Relaxed structures: Bi4Te3

In Bi4Te3, one Bi atom in 16 (6-fold site) was replaced by Ag, Pt or Au. All runs used one cell of 28 atoms, in which the atoms and the lattice relaxed.

Bi4Te3 (R-3m), relaxed in AM05 (VASP):
{"group": "R-3m", "cell": {"a": 4.445, "c": 41.85}, "sites": [["Bi", "6c", 0, 0, 0.1468], ["Bi", "6c", 0, 0, 0.286], ["Te", "3a", 0, 0, 0], ["Te", "6c", 0, 0, 0.4213]]}

Bi4Te3 (R-3m), relaxed in SOGGA (VASP):
{"group": "R-3m", "cell": {"a": 4.412, "c": 41.121}, "sites": [["Bi", "6c", 0, 0, 0.1463], ["Bi", "6c", 0, 0, 0.2855], ["Te", "3a", 0, 0, 0], ["Te", "6c", 0, 0, 0.4228]]}

Bi4Te3 (R-3m), relaxed in LAK (VASP):
{"group": "R-3m", "cell": {"a": 4.579, "c": 45.62}, "sites": [["Bi", "6c", 0, 0, 0.1485], ["Bi", "6c", 0, 0, 0.2878], ["Te", "3a", 0, 0, 0], ["Te", "6c", 0, 0, 0.4159]]}

Bi4Te3 (R-3m), relaxed in r2SCAN0 (our DFT code):
{"group": "R-3m", "cell": {"a": 4.419, "c": 44.381}, "sites": [["Bi", "6c", 0, 0, 0.1484], ["Bi", "6c", 0, 0, 0.2878], ["Te", "3a", 0, 0, 0], ["Te", "6c", 0, 0, 0.4166]]}

Ag substituting for Bi (6-fold site) in Bi4Te3 (R-3m), 1 in 16, relaxed in r2SCAN (our DFT code):
{"group": "R3m", "cell": {"a": 8.872, "c": 43.132}, "sites": [["Ag", "3a", 0, 0, 0.718], ["Bi", "3a", 0, 0, 0.1443], ["Bi", "3a", 0, 0, 0.2921], ["Bi", "3a", 0, 0, 0.8531], ["Bi", "9b", 0.0011, 0.5006, 0.2866], ["Bi", "9b", 0.0034, 0.5017, 0.714], ["Bi", "9b", 0.0043, 0.5022, 0.8505], ["Bi", "9b", 0.1683, 0.3366, 0.4806], ["Te", "3a", 0, 0, 0.4197], ["Te", "3a", 0, 0, 0.5793], ["Te", "3a", 0, 0, 0.9995], ["Te", "9b", 0.0045, 0.5023, 0.4179], ["Te", "9b", 0.1686, 0.3371, 0.9144], ["Te", "9b", 0.171, 0.342, 0.3339]]}

Ag substituting for Bi (6-fold site) in Bi4Te3 (R-3m), 1 in 16, relaxed in PBEsol (our DFT code):
{"group": "R3m", "cell": {"a": 8.766, "c": 41.433}, "sites": [["Ag", "3a", 0, 0, 0.7848], ["Bi", "3a", 0, 0, 0.2088], ["Bi", "3a", 0, 0, 0.3575], ["Bi", "3a", 0, 0, 0.645], ["Bi", "9b", 0.004, 0.502, 0.3537], ["Bi", "9b", 0.1677, 0.3354, 0.1182], ["Bi", "9b", 0.1677, 0.3355, 0.5477], ["Bi", "9b", 0.1697, 0.3394, 0.9814], ["Te", "3a", 0, 0, 0.0769], ["Te", "3a", 0, 0, 0.5005], ["Te", "3a", 0, 0, 0.9241], ["Te", "9b", 0.0069, 0.5035, 0.9218], ["Te", "9b", 0.0149, 0.5074, 0.4982], ["Te", "9b", 0.1733, 0.3466, 0.4131]]}

Ag substituting for Bi (6-fold site) in Bi4Te3 (R-3m), 1 in 16, relaxed in AM05 (VASP):
{"group": "R3m", "cell": {"a": 8.788, "c": 41.702}, "sites": [["Ag", "3a", 0, 0, 0.2842], ["Bi", "3a", 0, 0, 0.1453], ["Bi", "3a", 0, 0, 0.7087], ["Bi", "3a", 0, 0, 0.8573], ["Bi", "9b", 0.0039, 0.5019, 0.8535], ["Bi", "9b", 0.1677, 0.3354, 0.0475], ["Bi", "9b", 0.1679, 0.3357, 0.6185], ["Bi", "9b", 0.1696, 0.3393, 0.4816], ["Te", "3a", 0, 0, 0.0005], ["Te", "3a", 0, 0, 0.4234], ["Te", "3a", 0, 0, 0.5775], ["Te", "9b", 0.0064, 0.5032, 0.4212], ["Te", "9b", 0.0138, 0.5069, 0.9985], ["Te", "9b", 0.1726, 0.3452, 0.9136]]}

Ag substituting for Bi (6-fold site) in Bi4Te3 (R-3m), 1 in 16, relaxed in SOGGA (VASP):
{"group": "R3m", "cell": {"a": 8.701, "c": 41.138}, "sites": [["Ag", "3a", 0, 0, 0.7146], ["Bi", "3a", 0, 0, 0.1417], ["Bi", "3a", 0, 0, 0.2913], ["Bi", "3a", 0, 0, 0.8555], ["Bi", "9b", 0.002, 0.501, 0.7152], ["Bi", "9b", 0.0028, 0.5014, 0.2854], ["Bi", "9b", 0.0073, 0.5037, 0.8523], ["Bi", "9b", 0.1688, 0.3377, 0.4794], ["Te", "3a", 0, 0, 0.4239], ["Te", "3a", 0, 0, 0.5749], ["Te", "3a", 0, 0, 0.9995], ["Te", "9b", 0.0153, 0.5077, 0.4208], ["Te", "9b", 0.1707, 0.3414, 0.911], ["Te", "9b", 0.1749, 0.3498, 0.3354]]}

Ag substituting for Bi (6-fold site) in Bi4Te3 (R-3m), 1 in 16, relaxed in HSE06 (our DFT code):
{"group": "R3m", "cell": {"a": 8.831, "c": 42.936}, "sites": [["Ag", "3a", 0, 0, 0.2243], ["Bi", "3a", 0, 0, 0.3529], ["Bi", "3a", 0, 0, 0.6447], ["Bi", "3a", 0, 0, 0.7921], ["Bi", "9b", 0.0003, 0.5002, 0.786], ["Bi", "9b", 0.0031, 0.5016, 0.3507], ["Bi", "9b", 0.0032, 0.5016, 0.2136], ["Bi", "9b", 0.1679, 0.3359, 0.9805], ["Te", "3a", 0, 0, 0.0791], ["Te", "3a", 0, 0, 0.4992], ["Te", "3a", 0, 0, 0.9196], ["Te", "9b", 0.1673, 0.3347, 0.4138], ["Te", "9b", 0.1685, 0.3371, 0.2519], ["Te", "9b", 0.169, 0.3381, 0.833]]}

Ag substituting for Bi (6-fold site) in Bi4Te3 (R-3m), 1 in 16, relaxed in r2SCAN0 (our DFT code):
{"group": "R3m", "cell": {"a": 8.807, "c": 43.416}, "sites": [["Ag", "3a", 0, 0, 0.225], ["Bi", "3a", 0, 0, 0.3525], ["Bi", "3a", 0, 0, 0.6455], ["Bi", "3a", 0, 0, 0.7931], ["Bi", "9b", 0.0025, 0.5013, 0.3504], ["Bi", "9b", 0.0039, 0.5019, 0.2133], ["Bi", "9b", 0.167, 0.3339, 0.1194], ["Bi", "9b", 0.1679, 0.3357, 0.9809], ["Te", "3a", 0, 0, 0.0801], ["Te", "3a", 0, 0, 0.4991], ["Te", "3a", 0, 0, 0.9183], ["Te", "9b", 0.1671, 0.3341, 0.4146], ["Te", "9b", 0.1688, 0.3375, 0.8327], ["Te", "9b", 0.1694, 0.3387, 0.2509]]}

Pt substituting for Bi (6-fold site) in Bi4Te3 (R-3m), 1 in 16, relaxed in r2SCAN (our DFT code):
{"group": "R3m", "cell": {"a": 8.872, "c": 42.986}, "sites": [["Bi", "3a", 0, 0, 0.144], ["Bi", "3a", 0, 0, 0.2871], ["Bi", "3a", 0, 0, 0.8524], ["Bi", "9b", 0.0015, 0.5007, 0.7143], ["Bi", "9b", 0.0051, 0.5025, 0.8509], ["Bi", "9b", 0.0058, 0.5029, 0.2884], ["Bi", "9b", 0.1675, 0.335, 0.4801], ["Pt", "3a", 0, 0, 0.7105], ["Te", "3a", 0, 0, 0], ["Te", "3a", 0, 0, 0.4198], ["Te", "3a", 0, 0, 0.5801], ["Te", "9b", 0.0386, 0.5193, 0.4145], ["Te", "9b", 0.1692, 0.3384, 0.9153], ["Te", "9b", 0.1851, 0.3703, 0.3385]]}

Pt substituting for Bi (6-fold site) in Bi4Te3 (R-3m), 1 in 16, relaxed in PBEsol (our DFT code):
{"group": "R3m", "cell": {"a": 8.836, "c": 40.611}, "sites": [["Bi", "3a", 0, 0, 0.1452], ["Bi", "3a", 0, 0, 0.712], ["Bi", "3a", 0, 0, 0.8587], ["Bi", "9b", 0.0037, 0.5019, 0.8543], ["Bi", "9b", 0.1672, 0.3344, 0.6181], ["Bi", "9b", 0.1693, 0.3385, 0.0466], ["Bi", "9b", 0.1703, 0.3406, 0.4814], ["Pt", "3a", 0, 0, 0.2879], ["Te", "3a", 0, 0, 0], ["Te", "3a", 0, 0, 0.4238], ["Te", "3a", 0, 0, 0.577], ["Te", "9b", 0.0094, 0.5047, 0.4214], ["Te", "9b", 0.0389, 0.5195, 0.9945], ["Te", "9b", 0.1869, 0.3738, 0.9155]]}

Pt substituting for Bi (6-fold site) in Bi4Te3 (R-3m), 1 in 16, relaxed in AM05 (VASP):
{"group": "R3m", "cell": {"a": 8.852, "c": 40.941}, "sites": [["Bi", "3a", 0, 0, 0.3543], ["Bi", "3a", 0, 0, 0.642], ["Bi", "3a", 0, 0, 0.7874], ["Bi", "9b", 0.0012, 0.5006, 0.215], ["Bi", "9b", 0.0054, 0.5027, 0.7872], ["Bi", "9b", 0.0065, 0.5032, 0.3519], ["Bi", "9b", 0.1683, 0.3366, 0.9791], ["Pt", "3a", 0, 0, 0.2118], ["Te", "3a", 0, 0, 0.0771], ["Te", "3a", 0, 0, 0.5], ["Te", "3a", 0, 0, 0.9223], ["Te", "9b", 0.0414, 0.5207, 0.9171], ["Te", "9b", 0.1709, 0.3419, 0.4125], ["Te", "9b", 0.1867, 0.3735, 0.8389]]}

Pt substituting for Bi (6-fold site) in Bi4Te3 (R-3m), 1 in 16, relaxed in SOGGA (VASP):
{"group": "R3m", "cell": {"a": 8.78, "c": 40.238}, "sites": [["Bi", "3a", 0, 0, 0.3555], ["Bi", "3a", 0, 0, 0.6401], ["Bi", "3a", 0, 0, 0.7891], ["Bi", "9b", 0.0013, 0.5006, 0.2153], ["Bi", "9b", 0.0055, 0.5027, 0.7863], ["Bi", "9b", 0.0089, 0.5045, 0.3522], ["Bi", "9b", 0.1688, 0.3376, 0.9788], ["Pt", "3a", 0, 0, 0.2124], ["Te", "3a", 0, 0, 0.0751], ["Te", "3a", 0, 0, 0.4998], ["Te", "3a", 0, 0, 0.9236], ["Te", "9b", 0.0412, 0.5206, 0.9185], ["Te", "9b", 0.1722, 0.3445, 0.4114], ["Te", "9b", 0.1863, 0.3725, 0.8389]]}

Pt substituting for Bi (6-fold site) in Bi4Te3 (R-3m), 1 in 16, relaxed in HSE06 (our DFT code):
{"group": "R3m", "cell": {"a": 8.871, "c": 42.142}, "sites": [["Bi", "3a", 0, 0, 0.1431], ["Bi", "3a", 0, 0, 0.2862], ["Bi", "3a", 0, 0, 0.8525], ["Bi", "9b", 0.0011, 0.5005, 0.7147], ["Bi", "9b", 0.0055, 0.5027, 0.2885], ["Bi", "9b", 0.0057, 0.5028, 0.8508], ["Bi", "9b", 0.1676, 0.3352, 0.4798], ["Pt", "3a", 0, 0, 0.7104], ["Te", "3a", 0, 0, 0.0003], ["Te", "3a", 0, 0, 0.4203], ["Te", "3a", 0, 0, 0.5802], ["Te", "9b", 0.0404, 0.5202, 0.4148], ["Te", "9b", 0.1697, 0.3393, 0.9149], ["Te", "9b", 0.1866, 0.3731, 0.3387]]}

Au substituting for Bi (6-fold site) in Bi4Te3 (R-3m), 1 in 16, relaxed in r2SCAN (our DFT code) (doubtful):
{"group": "R3m", "cell": {"a": 8.888, "c": 43.523}, "sites": [["Au", "3a", 0, 0, 0.7582], ["Bi", "3a", 0, 0, 0.2081], ["Bi", "3a", 0, 0, 0.3535], ["Bi", "3a", 0, 0, 0.6471], ["Bi", "9b", 0.001, 0.5005, 0.7885], ["Bi", "9b", 0.0015, 0.5007, 0.215], ["Bi", "9b", 0.0027, 0.5013, 0.3525], ["Bi", "9b", 0.1671, 0.3342, 0.9825], ["Te", "3a", 0, 0, 0.0821], ["Te", "3a", 0, 0, 0.502], ["Te", "3a", 0, 0, 0.9214], ["Te", "9b", 0.001, 0.5005, 0.92], ["Te", "9b", 0.0025, 0.5012, 0.5015], ["Te", "9b", 0.0106, 0.5053, 0.0825]]}

Au substituting for Bi (6-fold site) in Bi4Te3 (R-3m), 1 in 16, relaxed in PBEsol (our DFT code):
{"group": "R3m", "cell": {"a": 8.795, "c": 41.668}, "sites": [["Au", "3a", 0, 0, 0.7627], ["Bi", "3a", 0, 0, 0.209], ["Bi", "3a", 0, 0, 0.3546], ["Bi", "3a", 0, 0, 0.646], ["Bi", "9b", 0.0005, 0.5002, 0.2156], ["Bi", "9b", 0.0006, 0.5003, 0.648], ["Bi", "9b", 0.0021, 0.501, 0.7872], ["Bi", "9b", 0.0035, 0.5018, 0.3542], ["Te", "3a", 0, 0, 0.0783], ["Te", "3a", 0, 0, 0.5016], ["Te", "3a", 0, 0, 0.9245], ["Te", "9b", 0.0045, 0.5023, 0.9227], ["Te", "9b", 0.0062, 0.5031, 0.0799], ["Te", "9b", 0.0084, 0.5042, 0.5003]]}

Au substituting for Bi (6-fold site) in Bi4Te3 (R-3m), 1 in 16, relaxed in AM05 (VASP):
{"group": "R3m", "cell": {"a": 8.818, "c": 42.202}, "sites": [["Au", "3a", 0, 0, 0.757], ["Bi", "3a", 0, 0, 0.2095], ["Bi", "3a", 0, 0, 0.3541], ["Bi", "3a", 0, 0, 0.6463], ["Bi", "9b", 0.0003, 0.5001, 0.6482], ["Bi", "9b", 0.0011, 0.5006, 0.2156], ["Bi", "9b", 0.0025, 0.5012, 0.7879], ["Bi", "9b", 0.0029, 0.5014, 0.3537], ["Te", "3a", 0, 0, 0.0795], ["Te", "3a", 0, 0, 0.5019], ["Te", "3a", 0, 0, 0.9237], ["Te", "9b", 0.0022, 0.5011, 0.9222], ["Te", "9b", 0.0038, 0.5019, 0.5013], ["Te", "9b", 0.0105, 0.5052, 0.0805]]}

Au substituting for Bi (6-fold site) in Bi4Te3 (R-3m), 1 in 16, relaxed in LAK (VASP):
{"group": "R3m", "cell": {"a": 9.132, "c": 45.381}, "sites": [["Au", "3a", 0, 0, 0.741], ["Bi", "3a", 0, 0, 0.1469], ["Bi", "3a", 0, 0, 0.2953], ["Bi", "3a", 0, 0, 0.8522], ["Bi", "9b", 0, 0.5, 0.7113], ["Bi", "9b", 0.0014, 0.5007, 0.8501], ["Bi", "9b", 0.1677, 0.3355, 0.4817], ["Bi", "9b", 0.1695, 0.3391, 0.6178], ["Te", "3a", 0, 0, 0.4157], ["Te", "3a", 0, 0, 0.5808], ["Te", "3a", 0, 0, 0.9979], ["Te", "9b", 0.0036, 0.5018, 0.5817], ["Te", "9b", 0.0042, 0.5021, 0.9985], ["Te", "9b", 0.1705, 0.3409, 0.7488]]}

Au substituting for Bi (6-fold site) in Bi4Te3 (R-3m), 1 in 16, relaxed in HSE06 (our DFT code):
{"group": "R3m", "cell": {"a": 8.84, "c": 43.282}, "sites": [["Au", "3a", 0, 0, 0.7576], ["Bi", "3a", 0, 0, 0.2081], ["Bi", "3a", 0, 0, 0.3538], ["Bi", "3a", 0, 0, 0.6472], ["Bi", "9b", 0.0002, 0.5001, 0.7883], ["Bi", "9b", 0.0017, 0.5009, 0.2152], ["Bi", "9b", 0.002, 0.501, 0.3526], ["Bi", "9b", 0.167, 0.3341, 0.9823], ["Te", "3a", 0, 0, 0.0819], ["Te", "3a", 0, 0, 0.5019], ["Te", "3a", 0, 0, 0.9213], ["Te", "9b", 0.0008, 0.5004, 0.5019], ["Te", "9b", 0.0136, 0.5068, 0.0821], ["Te", "9b", 0.1671, 0.3342, 0.2537]]}

Au substituting for Bi (6-fold site) in Bi4Te3 (R-3m), 1 in 16, relaxed in r2SCAN0 (our DFT code):
{"group": "R3m", "cell": {"a": 8.809, "c": 43.711}, "sites": [["Au", "3a", 0, 0, 0.7415], ["Bi", "3a", 0, 0, 0.1466], ["Bi", "3a", 0, 0, 0.2932], ["Bi", "3a", 0, 0, 0.8524], ["Bi", "9b", 0.0005, 0.5002, 0.7116], ["Bi", "9b", 0.0008, 0.5004, 0.8506], ["Bi", "9b", 0.1677, 0.3354, 0.4811], ["Bi", "9b", 0.1679, 0.3359, 0.6182], ["Te", "3a", 0, 0, 0.4171], ["Te", "3a", 0, 0, 0.5796], ["Te", "3a", 0, 0, 0.9981], ["Te", "9b", 0.0008, 0.5004, 0.5805], ["Te", "9b", 0.1675, 0.3349, 0.3315], ["Te", "9b", 0.1731, 0.3462, 0.7503]]}
